Relaxed structures: FeI2

In FeI2, every I atom was replaced by Cl or Br. Each began in the structure of FeI2, and the atoms and the lattice relaxed within its symmetry.

FeCl2 (P-3m1), spin-polarized, relaxed in r2SCAN+rVV10 (VASP):
{"group": "P-3m1", "cell": {"a": 3.498, "c": 5.787}, "sites": [["Cl", "2d", "1/3", "2/3", 0.2396], ["Fe", "1a", 0, 0, 0]]}

FeCl2 (P-3m1), spin-polarized, relaxed in rev-vdW-DF2 (VASP):
{"group": "P-3m1", "cell": {"a": 3.471, "c": 5.79}, "sites": [["Cl", "2d", "1/3", "2/3", 0.243], ["Fe", "1a", 0, 0, 0]]}

FeCl2 (P-3m1), spin-polarized, relaxed in LDA (CP2K):
{"group": "P-3m1", "cell": {"a": 3.368, "c": 5.658}, "sites": [["Cl", "2d", "1/3", "2/3", 0.2462], ["Fe", "1a", 0, 0, 0]]}

FeBr2 (P-3m1), spin-polarized, relaxed in rev-vdW-DF2 (VASP):
{"group": "P-3m1", "cell": {"a": 3.672, "c": 6.165}, "sites": [["Br", "2d", "1/3", "2/3", 0.2445], ["Fe", "1a", 0, 0, 0]]}
